Relaxed structures: HfZr2CN2

Shear strain was applied to HfZr2CN2 between [010] and [100]. The strain is the decrease of the right angle between them, in hundredths of a radian. Indices refer to the conventional cell of the ordered crystal (Imm2). Only the atoms relaxed in the strained cells.

HfZr2CN2 (Imm2), +1.8% shear strain between [010] and [100], relaxed in PBEsol (VASP):
{"group": "C2", "cell": {"a": 5.549, "b": 9.717, "c": 3.235, "beta": 124.62}, "sites": [["C", "2a", 0, 0.0031, 0], ["Hf", "2b", 0, 0.165, 0.5], ["N", "2a", 0, 0.3305, 0], ["N", "2a", 0, 0.6662, 0], ["Zr", "2b", 0, 0.5001, 0.5], ["Zr", "2b", 0, 0.8351, 0.5]]}

HfZr2CN2 (Imm2), +3.6% shear strain between [010] and [100], relaxed in PBEsol (VASP):
{"group": "C2", "cell": {"a": 5.501, "b": 9.717, "c": 3.235, "beta": 123.93}, "sites": [["C", "2a", 0, 0.003, 0], ["Hf", "2b", 0, 0.1651, 0.5], ["N", "2a", 0, 0.3304, 0], ["N", "2a", 0, 0.6662, 0], ["Zr", "2b", 0, 0.5001, 0.5], ["Zr", "2b", 0, 0.8351, 0.5]]}

HfZr2CN2 (Imm2), +5.4% shear strain between [010] and [100], relaxed in PBEsol (VASP):
{"group": "C2", "cell": {"a": 5.454, "b": 9.717, "c": 3.236, "beta": 123.24}, "sites": [["C", "2a", 0, 0.003, 0], ["Hf", "2b", 0, 0.1651, 0.5], ["N", "2a", 0, 0.3304, 0], ["N", "2a", 0, 0.6663, 0], ["Zr", "2b", 0, 0.5001, 0.5], ["Zr", "2b", 0, 0.835, 0.5]]}
